Crystal record: CuPd2Al4 (Cmmm)

CuPd2Al4 was built from IrPd2Al4 (Cmmm) by replacing Ir by Cu.

Method
The DFT code relaxed the cell in r2SCAN, with the DFT code's soft PAW datasets, plane waves to 500 eV, Gaussian smearing of 0.1 eV. A copy was also relaxed with PBEsol and the machine-learned potential PET-OMat-S.

Computing times, on virtual CPUs of a shared AMD EPYC server
Method | k-points | One run
r2SCAN | 8×8×9 | 54 s on 1 CPU
PBEsol | 8×8×9 | 28 s on 1 CPU
r2SCAN+SOC | 8×8×9 | 53 s on 2 CPUs
HSE06 | 7×7×7 | 45 s on 4 CPUs
PET-OMat-S | n/a | under 1 s on 1 CPU
One run is the wall time to compute the 7-atom cell from scratch, at fixed geometry with those k-points, plus any analysis of its bands, orbitals and charges, which differs between methods.

The resistivity is only the part that phonons cause in a perfect, ordered crystal, by the Boltzmann equation with harmonic phonons and no thermal expansion. In tests, half of 74 compounds measured 1.1 to 2 times r2SCAN's value, or 1.2 to 2.1 times PBEsol's, in part from their defects. A quarter measured more, carbides often several times as much, and a few about a third less than was computed. The mean over directions is the inverse of the mean conductivity, and is near a polycrystal's value.

Structure
The crystal is orthorhombic (Cmmm). Its primitive cell in extended XYZ format, in Å:
7
Lattice="3.0902 -4.1219 0 3.0902 4.1219 0 0 0 4.1348" pbc="T T T"
Al 1.545 2.061 0
Al 1.545 -2.061 0
Al 1.715 0 2.067
Al 4.465 0 2.067
Pd 3.09 -2.174 2.067
Pd 3.09 2.174 2.067
Cu 0 0 0

Properties
Property | r2SCAN | PBEsol | PET-OMat-S
Formation energy (eV/atom) | −0.592 | −0.579 | −0.565
Volume per atom (Å³) | 15.05 | 14.94 | 15.37
Resistivity from phonons at 300 K (mean over directions), in μΩ cm | 10.3 | 10.3 | n/a
Bulk modulus (GPa) | n/a | 138 | 119

It has no band gap in r2SCAN. It has none in HSE06 either.

Stability
At 0 K, r2SCAN finds no imaginary vibration in a supercell of 84 atoms.